Computed properties of Li4H16Sb3PC4O12 (P1)

This crystal was derived from LiH4PCO3 (P21/c) by replacing 75% of the P by As in an ordered pattern, then replacing As by Sb. The last HSE06+D3 run on this cell left a force of 0.06 eV/Å, so it isn't at rest in the electronic state that this run found.

Method
HSE06+D3: hybrid DFT (VASP), gave the structure
r2SCAN+D3(BJ): meta-GGA DFT (our DFT code), relaxed for itself

Computing times, on virtual CPUs of a shared AMD EPYC server
Method | k-points | One run
HSE06+D3 (VASP) | 2×3×2 | not given
r2SCAN+D3(BJ) (our DFT code) | 2×4×2 | 1.7 min on 1 CPU
r2SCAN+rVV10 (our DFT code) | 2×4×2 | 87 s on 1 CPU
HISS (our DFT code) | 1×3×1 | 1.8 min on 1 CPU
One run is the wall time to compute the 40-atom cell from scratch, at fixed geometry with those k-points, plus any analysis of its bands, orbitals and charges, which differs between methods. Semilocal runs correct the energies, forces and stresses of HSE06+D3 (VASP) for a coarse k-mesh, and a single run's time leaves them out.

Spin-orbit coupling is left out of the properties listed below, though the crystal holds Sb. The formation energy's elemental references include diamond-cubic C and orthorhombic P. HSE06+D3 (VASP): In tests on layered crystals, this functional mostly had a layer's own lattice within 1%, but put the layers 2 to 3% too far apart. The HSE06+D3 k-mesh is coarse, which can put its gap about 0.1 eV off.

Properties
Property | Method and value
Band gap (eV) | HSE06+D3 gives 5.12, r2SCAN+D3(BJ) gives 3.95
Formation energy (eV/atom) | r2SCAN+D3(BJ) gives −1.023
Volume per atom (Å³) | HSE06+D3 gives 11.07, r2SCAN+D3(BJ) gives 10.96
Harmonic-mean electron mass (m_e) | r2SCAN+D3(BJ) gives 0.645

In HSE06+D3 the gap is direct; the valence edge is mainly O p.

Structure
The crystal is triclinic (P1). Its primitive cell in extended XYZ format, in Å:
40
Lattice="0.002 -1.1114 9.8028 4.7485 0.0093 -0.0093 0.0151 9.52 -0.0475" pbc="T T T"
H 3.08 8.728 2.674
H 0.704 4.375 7.225
H 1.5 -0.525 7.094
H 4.019 4.038 2.612
H 0.315 2.074 0.805
H 2.689 1.36 8.954
H 4.686 6.491 8.613
H 2.149 7.086 0.902
H 1.964 2.053 1.503
H 4.345 1.466 8.304
H 3.018 6.408 8.002
H 0.434 6.951 1.41
H 1.402 0.697 0.446
H 3.732 2.713 9.474
H 3.52 7.752 9.059
H 1.16 5.735 0.286
Li 0.373 2.934 4.881
Li 2.765 0.67 5.017
Li 4.328 5.542 5
Li 1.951 7.64 4.956
C 1.118 1.445 1.184
C 3.488 2.037 8.656
C 3.839 7.08 8.26
C 1.332 6.402 1.13
O 3.894 8.704 2.083
O 1.541 4.413 7.786
O 0.579 -0.426 7.44
O 3.189 4.004 2.035
O 1.809 9.035 3.639
O 4.203 4.089 6.252
O 3.087 8.726 6.293
O 0.511 4.345 3.556
O 4.207 1.469 4.087
O 1.86 2.151 5.782
O 0.3 7.149 5.835
O 2.799 6.192 4.132
Sb 0.388 0.438 2.869
Sb 2.785 3.154 7.033
Sb 1.943 5.267 2.781
P 4.324 8.019 6.822